Crystal record: Rb2BiSbO4 (C2)

This crystal was built from KSbO2 (C2/c) by replacing K by Na, then replacing Na by Rb, then replacing 50% of the Sb by Bi in an ordered pattern.

How was it computed?
We optimised the atoms and lattice with plane-wave r2SCAN in our DFT code, keeping the symmetry. We then ran the hybrid HSE06 (VASP) on the result. For comparison we relaxed it with PBEsol (our DFT code).

Computing times, on virtual CPUs of a shared AMD EPYC server
Method | k-points | One run
r2SCAN (our DFT code) | 5×5×6 | 1.7 min on 1 CPU
PBEsol (our DFT code) | 5×5×6 | 62 s on 1 CPU
MS0 (VASP) | 5×5×6 | not given
r2SCAN+D3(BJ)-ATM (our DFT code) | 5×5×6 | 2.6 min on 1 CPU
HSE06 (VASP) | 3×3×3 | not given
DSH (VASP) | 3×3×3 | not given
One run is the wall time to compute the 8-atom cell from scratch, at fixed geometry with those k-points, plus any analysis of its bands, orbitals and charges, which differs between methods. One run of DSH (VASP) leaves out the run for its permittivity.

Spin-orbit coupling is left out of the properties listed below, though the crystal holds Bi and Sb.

Where are the atoms?
data_Rb2BiSbO4
_symmetry_space_group_name_H-M 'C2'
_symmetry_Int_Tables_number 5
_cell_length_a 8.073
_cell_length_b 8.71
_cell_length_c 5.793
_cell_angle_alpha 90
_cell_angle_beta 123.79
_cell_angle_gamma 90
loop_
_atom_site_label
_atom_site_fract_x
_atom_site_fract_y
_atom_site_fract_z
O1 0.1782 0.4436 0.4532
O2 0.3221 0.0492 0.0282
Rb1 0 0.1421 0.5
Rb2 0 0.8677 0
Bi1 0 0.5965 0.5
Sb1 0 0.4081 0

What does the calculation predict?
Band gap (eV): r2SCAN gives 2.38, HSE06 gives 3.01, PBEsol gives 1.96
Formation energy (eV/atom): r2SCAN gives −1.550, PBEsol gives −1.454
Volume per atom (Å³): r2SCAN gives 21.16, PBEsol gives 20.79
Mean static permittivity: r2SCAN gives 10.6, PBEsol gives 11.2
Bulk modulus (GPa): PBEsol gives 26
Harmonic-mean electron mass (m_e): r2SCAN gives 0.893, PBEsol gives 0.962

In r2SCAN the gap is direct; the conduction edge is mainly Bi p and Sb p. The hybrid DSH in the program VASP disagrees on the band gap, giving 4.21 eV.

What is known of its stability?
At 0 K, r2SCAN finds no imaginary vibration at the zone centre.